Relaxed structures: Co2FeSi

In Co2FeSi, every Fe atom was replaced by Mn or Ru. Each began in the structure of Co2FeSi, and the atoms and the lattice relaxed within its symmetry.

Co2FeSi (Fm-3m), spin-polarized, relaxed in LDA (VASP):
{"group": "Fm-3m", "cell": {"a": 5.489}, "sites": [["Co", "8c", 0.25, 0.25, 0.25], ["Fe", "4a", 0, 0, 0], ["Si", "4b", 0, 0, 0.5]]}

Co2FeSi (Fm-3m), spin-polarized, relaxed in r2SCAN (GPAW) (doubtful):
{"group": "Fm-3m", "cell": {"a": 5.614}, "sites": [["Co", "8c", 0.25, 0.25, 0.25], ["Fe", "4a", 0, 0, 0], ["Si", "4b", 0, 0, 0.5]]}

Co2MnSi (Fm-3m), spin-polarized, relaxed in LDA (VASP):
{"group": "Fm-3m", "cell": {"a": 5.513}, "sites": [["Co", "8c", 0.25, 0.25, 0.25], ["Mn", "4a", 0, 0, 0], ["Si", "4b", 0, 0, 0.5]]}

Co2RuSi (Fm-3m), spin-polarized, unstable to distortion according to a learned potential, relaxed in LDA (VASP):
{"group": "Fm-3m", "cell": {"a": 5.645}, "sites": [["Co", "8c", 0.25, 0.25, 0.25], ["Ru", "4a", 0, 0, 0], ["Si", "4b", 0, 0, 0.5]]}

Co2RuSi (Fm-3m), spin-polarized, unstable to distortion according to a learned potential, relaxed in r2SCAN (GPAW) (doubtful):
{"group": "Fm-3m", "cell": {"a": 5.761}, "sites": [["Co", "8c", 0.25, 0.25, 0.25], ["Ru", "4a", 0, 0, 0], ["Si", "4b", 0, 0, 0.5]]}

Co2RuSi (Fm-3m), held on the lattice of Co2FeSi, spin-polarized, relaxed in LDA (VASP):
{"group": "Fm-3m", "cell": {"a": 5.489}, "sites": [["Co", "8c", 0.25, 0.25, 0.25], ["Ru", "4a", 0, 0, 0], ["Si", "4b", 0, 0, 0.5]]}
